Crystal record: Ti7Cr2Ni9 (P-3)

The starting structure is that of NiTi (P-3), with the Ti on one of its sites replaced by Cr.

VASP relaxed the atoms and the lattice in PBE, with PBE PAW potentials (Ti_pv, Cr_pv, Ni_pv), a 520 eV cutoff, Gaussian smearing of 0.1 eV and 4×4×5 k-points along the computed cell's own vectors. The spins are collinear and spin–orbit coupling is left out, so no moment has an orbital part. An atom's moment is the part within a sphere round it, so the atoms' moments needn't add up to the cell's. In a test, such moments on V to Ni lay typically 0.2 to 0.4 μB from measured ordered moments. In a test, a search of spin orders like the one below ended with antiparallel spins for three in four known antiferromagnets, and with parallel ones for seven in eight ferromagnets.

Computing times, on virtual CPUs of a shared server
Method | k-points | Work | Runs | Total CPU time
PBE (VASP) | 4×4×5 | 1 cell of 18 atoms, relaxed | 3 | 1.9 h
A total includes any relaxation, mostly from another method's geometry, and further runs for band edges, spin states, other properties or references, whose cells and meshes can differ.

The PBE formation energy is against the pure elements, each relaxed by the same method, and has no fitted corrections. In a test on known compounds, such values lay typically 0.05 eV per atom from measured enthalpies, and over 0.18 in one case of ten. It doesn't show whether the crystal is stable against other compounds.

The crystal is trigonal, P-3 (No. 147), with a = 7.189 Å, c = 5.276 Å. These and the sites are of the conventional cell, and the computed one has 18 atoms.

Element | Site | Position | Spin moment in PBE (μB)
Ti | 1a | 0, 0, 0 | −0.05
Ti | 6g | 0.0385, 0.3656, 0.3334 | −0.10
Cr | 2d | 1/3, 2/3, 0.0491 | 2.26
Ni | 1b | 0, 0, 1/2 | −0.08
Ni | 2d | 2/3, 1/3, 0.4052 | 0.00
Ni | 6g | 0.3364, 0.2993, 0.1546 | 0.12

Property | Method and value
Net spin moment of the 18-atom cell | PBE gives 4.45 μB
Formation energy | PBE gives −0.285 eV/atom
Volume | PBE gives 13.12 Å³ per atom

In PBE the state given has parallel spins, and no gap or one of under 0.1 eV. Its spins started with sizes of 3 μB on Cr and 1.5 μB on Ni. The crystal was first relaxed from a start with parallel spins, and one other pattern of signs was then tried at that geometry. The first state is the one given. The other had antiparallel spins that cancel, and lay 21 meV per atom of Cr above it. An order that wasn't tried may lie lower. The relaxation kept the symmetry of the atoms and their starting spins. Any distortions of under 0.02 Å were then averaged out.